Relaxed structures: Ir2Pd2CoNi3Si4

Shear strain was applied to Ir2Pd2CoNi3Si4 between [010] and [100]. The strain is the decrease of the right angle between them, in hundredths of a radian. Indices refer to the conventional cell of the ordered crystal (Fmm2). On the tetragonal axes of the simpler crystal in which Ni and Co aren't told apart, [010] is of the type <100> and [100] is of the type <100>. Only the atoms relaxed in the strained cells.

Ir2Pd2CoNi3Si4 (Fmm2), relaxed in HSE06:
{"group": "Fmm2", "cell": {"a": 6.922, "b": 6.983, "c": 12.111}, "sites": [["Co", "4a", 0, 0, 0.2452], ["Ir", "8d", 0.227, 0, 0.5689], ["Ni", "4a", 0, 0, 0.7542], ["Ni", "8b", 0.25, 0.25, 0.2503], ["Pd", "8c", 0, 0.2341, 0.9327], ["Si", "8c", 0, 0.2436, 0.1278], ["Si", "8d", 0.2357, 0, 0.3723]]}

Ir2Pd2CoNi3Si4 (Fmm2), +0.75% shear strain between [010] and [100], relaxed in r2SCAN:
{"group": "C2", "cell": {"a": 6.971, "b": 12.092, "c": 4.928, "beta": 134.59}, "sites": [["Co", "2a", 0, 0.2541, 0], ["Ir", "4c", 0.2276, 0.9301, 0.9962], ["Ni", "2a", 0, 0.7464, 0], ["Ni", "2b", 0, 0.2501, 0.5], ["Ni", "2b", 0, 0.7494, 0.5], ["Pd", "4c", 0.2362, 0.5684, 0.474], ["Si", "4c", 0.2378, 0.1269, 0.9989], ["Si", "4c", 0.2439, 0.373, 0.4881]]}

Ir2Pd2CoNi3Si4 (Fmm2), +0.75% shear strain between [010] and [100], relaxed in PBEsol:
{"group": "C2", "cell": {"a": 6.947, "b": 12.08, "c": 4.91, "beta": 134.59}, "sites": [["Co", "2a", 0, 0.2536, 0], ["Ir", "4c", 0.2283, 0.9301, 0.9965], ["Ni", "2a", 0, 0.7467, 0], ["Ni", "2b", 0, 0.25, 0.5], ["Ni", "2b", 0, 0.7495, 0.5], ["Pd", "4c", 0.2361, 0.5684, 0.4739], ["Si", "4c", 0.238, 0.1266, 0.9989], ["Si", "4c", 0.2428, 0.3732, 0.4862]]}

Ir2Pd2CoNi3Si4 (Fmm2), +0.75% shear strain between [010] and [100], relaxed in HSE06:
{"group": "C2", "cell": {"a": 6.926, "b": 12.106, "c": 4.899, "beta": 134.55}, "sites": [["Co", "2a", 0, 0.2548, 0], ["Ir", "4c", 0.2249, 0.9311, 0.9957], ["Ni", "2a", 0, 0.7457, 0], ["Ni", "2b", 0, 0.2501, 0.5], ["Ni", "2b", 0, 0.7494, 0.5], ["Pd", "4c", 0.2332, 0.5673, 0.4683], ["Si", "4c", 0.235, 0.1277, 0.9986], ["Si", "4c", 0.2436, 0.3722, 0.4874]]}

Ir2Pd2CoNi3Si4 (Fmm2), +1.5% shear strain between [010] and [100], relaxed in r2SCAN:
{"group": "C2", "cell": {"a": 6.971, "b": 12.092, "c": 4.909, "beta": 134.37}, "sites": [["Co", "2a", 0, 0.7541, 0], ["Ir", "4c", 0.2255, 0.4301, 0.9926], ["Ni", "2a", 0, 0.2463, 0], ["Ni", "2b", 0, 0.2491, 0.5], ["Ni", "2b", 0, 0.7504, 0.5], ["Pd", "4c", 0.2353, 0.0684, 0.4738], ["Si", "4c", 0.2372, 0.6269, 0.9978], ["Si", "4c", 0.2438, 0.8729, 0.4882]]}

Ir2Pd2CoNi3Si4 (Fmm2), +1.5% shear strain between [010] and [100], relaxed in PBEsol:
{"group": "C2", "cell": {"a": 6.947, "b": 12.08, "c": 4.892, "beta": 134.37}, "sites": [["Co", "2a", 0, 0.2536, 0], ["Ir", "4c", 0.2264, 0.9301, 0.993], ["Ni", "2a", 0, 0.7467, 0], ["Ni", "2b", 0, 0.2502, 0.5], ["Ni", "2b", 0, 0.7493, 0.5], ["Pd", "4c", 0.2352, 0.5684, 0.4737], ["Si", "4c", 0.2374, 0.1266, 0.9979], ["Si", "4c", 0.2425, 0.3732, 0.4862]]}

Ir2Pd2CoNi3Si4 (Fmm2), +1.5% shear strain between [010] and [100], relaxed in HSE06:
{"group": "C2", "cell": {"a": 6.926, "b": 12.106, "c": 4.881, "beta": 134.33}, "sites": [["Co", "2a", 0, 0.7548, 0], ["Ir", "4c", 0.2227, 0.4311, 0.9916], ["Ni", "2a", 0, 0.2457, 0], ["Ni", "2b", 0, 0.249, 0.5], ["Ni", "2b", 0, 0.7505, 0.5], ["Pd", "4c", 0.2321, 0.0673, 0.4682], ["Si", "4c", 0.2343, 0.6277, 0.9972], ["Si", "4c", 0.2435, 0.8722, 0.4875]]}

Ir2Pd2CoNi3Si4 (Fmm2), +2.25% shear strain between [010] and [100], relaxed in r2SCAN:
{"group": "C2", "cell": {"a": 6.972, "b": 12.092, "c": 4.891, "beta": 134.16}, "sites": [["Co", "2a", 0, 0.2542, 0], ["Ir", "4c", 0.2235, 0.9302, 0.989], ["Ni", "2a", 0, 0.7462, 0], ["Ni", "2b", 0, 0.2507, 0.5], ["Ni", "2b", 0, 0.7488, 0.5], ["Pd", "4c", 0.2344, 0.5684, 0.4735], ["Si", "4c", 0.2366, 0.1269, 0.9967], ["Si", "4c", 0.2438, 0.3729, 0.4883]]}

Ir2Pd2CoNi3Si4 (Fmm2), +2.25% shear strain between [010] and [100], relaxed in PBEsol:
{"group": "C2", "cell": {"a": 6.947, "b": 12.08, "c": 4.873, "beta": 134.16}, "sites": [["Co", "2a", 0, 0.2537, 0], ["Ir", "4c", 0.2245, 0.9302, 0.9896], ["Ni", "2a", 0, 0.7466, 0], ["Ni", "2b", 0, 0.2505, 0.5], ["Ni", "2b", 0, 0.749, 0.5], ["Pd", "4c", 0.2342, 0.5684, 0.4734], ["Si", "4c", 0.2368, 0.1266, 0.9969], ["Si", "4c", 0.2423, 0.3732, 0.4863]]}

Ir2Pd2CoNi3Si4 (Fmm2), +2.25% shear strain between [010] and [100], relaxed in HSE06:
{"group": "C2", "cell": {"a": 6.927, "b": 12.106, "c": 4.862, "beta": 134.12}, "sites": [["Co", "2a", 0, 0.7549, 0], ["Ir", "4c", 0.2206, 0.4311, 0.9877], ["Ni", "2a", 0, 0.2457, 0], ["Ni", "2b", 0, 0.2486, 0.5], ["Ni", "2b", 0, 0.7508, 0.5], ["Pd", "4c", 0.2311, 0.0673, 0.4679], ["Si", "4c", 0.2335, 0.6278, 0.996], ["Si", "4c", 0.2435, 0.8722, 0.4876]]}
